Relaxed structures: Ta2Nb3N5

In Ta2Nb3N5, every N atom was replaced by C, P or As. Each began in the structure of Ta2Nb3N5, and the atoms and the lattice relaxed within its symmetry.

Ta2Nb3C5 (C2/m), relaxed in r2SCAN (VASP):
{"group": "C2/m", "cell": {"a": 10.501, "b": 3.163, "c": 7.758, "beta": 119.48}, "sites": [["C", "2a", 0, 0, 0], ["C", "4i", 0.0982, 0.5, 0.3968], ["C", "4i", 0.2006, 0, 0.8043], ["Nb", "2c", 0, 0, 0.5], ["Nb", "4i", 0.2045, 0, 0.3062], ["Ta", "4i", 0.0974, 0.5, 0.8973]]}

Ta2Nb3C5 (C2/m), relaxed in PBEsol (VASP):
{"group": "C2/m", "cell": {"a": 10.433, "b": 3.142, "c": 7.706, "beta": 119.5}, "sites": [["C", "2a", 0, 0, 0], ["C", "4i", 0.0987, 0.5, 0.3979], ["C", "4i", 0.2004, 0, 0.8031], ["Nb", "2c", 0, 0, 0.5], ["Nb", "4i", 0.2031, 0, 0.3043], ["Ta", "4i", 0.0982, 0.5, 0.8983]]}

Ta2Nb3P5 (C2/m), unstable to distortion according to a learned potential, relaxed in r2SCAN (VASP):
{"group": "C2/m", "cell": {"a": 12.048, "b": 3.557, "c": 8.743, "beta": 119.28}, "sites": [["Nb", "2c", 0, 0, 0.5], ["Nb", "4i", 0.1901, 0, 0.3101], ["P", "2a", 0, 0, 0], ["P", "4i", 0.1046, 0.5, 0.4176], ["P", "4i", 0.2065, 0, 0.8223], ["Ta", "4i", 0.0731, 0.5, 0.8779]]}

Ta2Nb3P5 (C2/m), unstable to distortion according to a learned potential, relaxed in PBEsol (VASP):
{"group": "C2/m", "cell": {"a": 12.02, "b": 3.522, "c": 8.616, "beta": 119.03}, "sites": [["Nb", "2c", 0, 0, 0.5], ["Nb", "4i", 0.1889, 0, 0.3053], ["P", "2a", 0, 0, 0], ["P", "4i", 0.1068, 0.5, 0.4207], ["P", "4i", 0.2083, 0, 0.8242], ["Ta", "4i", 0.073, 0.5, 0.8765]]}

Ta2Nb3As5 (C2/m), unstable to distortion according to a learned potential, relaxed in r2SCAN (VASP):
{"group": "C2/m", "cell": {"a": 12.646, "b": 3.417, "c": 9.403, "beta": 110.81}, "sites": [["As", "2a", 0, 0, 0], ["As", "4i", 0.1462, 0.5, 0.4665], ["As", "4i", 0.1841, 0, 0.7787], ["Nb", "2c", 0, 0, 0.5], ["Nb", "4i", 0.163, 0, 0.2663], ["Ta", "4i", 0.0355, 0.5, 0.7987]]}

Ta2Nb3As5 (C2/m), unstable to distortion according to a learned potential, relaxed in PBEsol (VASP):
{"group": "C2/m", "cell": {"a": 12.686, "b": 3.349, "c": 9.296, "beta": 110.62}, "sites": [["As", "2a", 0, 0, 0], ["As", "4i", 0.1495, 0.5, 0.4717], ["As", "4i", 0.1858, 0, 0.7775], ["Nb", "2c", 0, 0, 0.5], ["Nb", "4i", 0.1618, 0, 0.2646], ["Ta", "4i", 0.0356, 0.5, 0.7962]]}

Ta2Nb3C5 (C2/m), held on the lattice of Ta2Nb3N5, relaxed in r2SCAN (VASP):
{"group": "C2/m", "cell": {"a": 10.353, "b": 3.083, "c": 7.884, "beta": 121.18}, "sites": [["C", "2a", 0, 0, 0], ["C", "4i", 0.0987, 0.5, 0.3974], ["C", "4i", 0.2004, 0, 0.8041], ["Nb", "2c", 0, 0, 0.5], ["Nb", "4i", 0.2039, 0, 0.3046], ["Ta", "4i", 0.0977, 0.5, 0.8981]]}

Ta2Nb3C5 (C2/m), held on the lattice of Ta2Nb3N5, relaxed in PBEsol (VASP):
{"group": "C2/m", "cell": {"a": 10.285, "b": 3.082, "c": 7.678, "beta": 120.2}, "sites": [["C", "2a", 0, 0, 0], ["C", "4i", 0.099, 0.5, 0.3983], ["C", "4i", 0.2004, 0, 0.8027], ["Nb", "2c", 0, 0, 0.5], ["Nb", "4i", 0.2026, 0, 0.3034], ["Ta", "4i", 0.0985, 0.5, 0.8987]]}
